Relaxed structures: Cd6S2SeTe3

In Cd6S2SeTe3, every Cd atom was replaced by Mg or Hg. Each began in the structure of Cd6S2SeTe3, and the atoms and the lattice relaxed within its symmetry.

Cd6S2SeTe3 (P3m1), relaxed in r2SCAN (VASP):
{"group": "P3m1", "cell": {"a": 4.426, "c": 21.759}, "sites": [["Cd", "1a", 0, 0, 0.163], ["Cd", "1a", 0, 0, 0.4921], ["Cd", "1a", 0, 0, 0.8215], ["Cd", "1b", "1/3", "2/3", 0.003], ["Cd", "1b", "1/3", "2/3", 0.3444], ["Cd", "1b", "1/3", "2/3", 0.6737], ["S", "1a", 0, 0, 0.3752], ["S", "1a", 0, 0, 0.7045], ["Se", "1a", 0, 0, 0.041], ["Te", "1b", "1/3", "2/3", 0.2138], ["Te", "1b", "1/3", "2/3", 0.5432], ["Te", "1b", "1/3", "2/3", 0.8726]]}

Mg6S2SeTe3 (P3m1), relaxed in PBEsol (VASP):
{"group": "P3m1", "cell": {"a": 4.314, "c": 20.992}, "sites": [["Mg", "1a", 0, 0, 0.1625], ["Mg", "1a", 0, 0, 0.4907], ["Mg", "1a", 0, 0, 0.819], ["Mg", "1b", "1/3", "2/3", 0.0048], ["Mg", "1b", "1/3", "2/3", 0.348], ["Mg", "1b", "1/3", "2/3", 0.6763], ["S", "1a", 0, 0, 0.3746], ["S", "1a", 0, 0, 0.703], ["Se", "1a", 0, 0, 0.0398], ["Te", "1b", "1/3", "2/3", 0.2147], ["Te", "1b", "1/3", "2/3", 0.5431], ["Te", "1b", "1/3", "2/3", 0.8715]]}

Hg6S2SeTe3 (P3m1), relaxed in PBEsol (VASP):
{"group": "P3m1", "cell": {"a": 4.414, "c": 21.758}, "sites": [["Hg", "1a", 0, 0, 0.1633], ["Hg", "1a", 0, 0, 0.4924], ["Hg", "1a", 0, 0, 0.8218], ["Hg", "1b", "1/3", "2/3", 0.002], ["Hg", "1b", "1/3", "2/3", 0.3435], ["Hg", "1b", "1/3", "2/3", 0.6728], ["S", "1a", 0, 0, 0.3756], ["S", "1a", 0, 0, 0.7051], ["Se", "1a", 0, 0, 0.0416], ["Te", "1b", "1/3", "2/3", 0.2138], ["Te", "1b", "1/3", "2/3", 0.5432], ["Te", "1b", "1/3", "2/3", 0.8728]]}

Hg6S2SeTe3 (P3m1), held on the lattice of Cd6S2SeTe3, relaxed in r2SCAN (VASP):
{"group": "P3m1", "cell": {"a": 4.426, "c": 21.759}, "sites": [["Hg", "1a", 0, 0, 0.1633], ["Hg", "1a", 0, 0, 0.4925], ["Hg", "1a", 0, 0, 0.8219], ["Hg", "1b", "1/3", "2/3", 0.0022], ["Hg", "1b", "1/3", "2/3", 0.3436], ["Hg", "1b", "1/3", "2/3", 0.673], ["S", "1a", 0, 0, 0.3754], ["S", "1a", 0, 0, 0.7049], ["Se", "1a", 0, 0, 0.0415], ["Te", "1b", "1/3", "2/3", 0.2137], ["Te", "1b", "1/3", "2/3", 0.5432], ["Te", "1b", "1/3", "2/3", 0.8728]]}

Hg6S2SeTe3 (P3m1), held on the lattice of Cd6S2SeTe3, relaxed in PBEsol (VASP):
{"group": "P3m1", "cell": {"a": 4.384, "c": 21.572}, "sites": [["Hg", "1a", 0, 0, 0.1633], ["Hg", "1a", 0, 0, 0.4924], ["Hg", "1a", 0, 0, 0.8217], ["Hg", "1b", "1/3", "2/3", 0.0022], ["Hg", "1b", "1/3", "2/3", 0.3439], ["Hg", "1b", "1/3", "2/3", 0.6731], ["S", "1a", 0, 0, 0.3753], ["S", "1a", 0, 0, 0.7046], ["Se", "1a", 0, 0, 0.0415], ["Te", "1b", "1/3", "2/3", 0.214], ["Te", "1b", "1/3", "2/3", 0.5433], ["Te", "1b", "1/3", "2/3", 0.8728]]}
